Relaxed structures: HfZr2VSe8

Sheets with different numbers of (100) layers were taken from layered HfZr2VSe8, stacked as in the bulk. Indices refer to the conventional cell of the ordered crystal (C2/m). Each sheet stands free in vacuum, and its atoms and in-plane lattice relaxed.

A sheet of HfZr2VSe8 (C2/m), 1 layer, spin-polarized, relaxed in PBE+D3(BJ) (GPAW):
12
Lattice="6.2977 0 0 0 7.2909 0 0 0 16.2555" pbc="T T F"
Se 5.155 0 6.53
Se 2.157 1.744 6.549
Se 5.245 3.645 6.491
Se 2.157 5.547 6.549
V 3.149 0 8.128
Zr 0 1.79 8.128
Hf 3.149 3.645 8.128
Zr 0 5.501 8.128
Se 1.143 0 9.725
Se 4.141 1.744 9.707
Se 4.141 5.547 9.707
Se 1.053 3.645 9.764

A sheet of HfZr2VSe8 (C2/m), 2 layers, spin-polarized, relaxed in PBE+D3(BJ) (GPAW):
24
Lattice="6.2879 0 0 0 7.2839 0 0 0 22.2379" pbc="T T F"
Se 5.133 0 6.522
Se 2.153 1.725 6.533
Se 5.239 3.642 6.469
Se 2.153 5.559 6.533
Zr 0.002 1.786 8.104
Hf 3.13 3.642 8.078
Zr 0.002 5.498 8.104
V 3.151 0 8.179
Se 1.13 0 9.722
Se 4.133 1.761 9.689
Se 1.049 3.642 9.732
Se 4.133 5.523 9.689
Se 5.232 0 12.506
Se 2.148 1.881 12.549
Se 5.151 3.642 12.516
Se 2.148 5.403 12.549
Zr 6.279 1.856 14.134
V 3.13 3.642 14.059
Zr 6.279 5.428 14.134
Hf 3.151 0 14.16
Se 4.128 1.917 15.704
Se 1.149 3.642 15.716
Se 4.128 5.366 15.704
Se 1.043 0 15.769
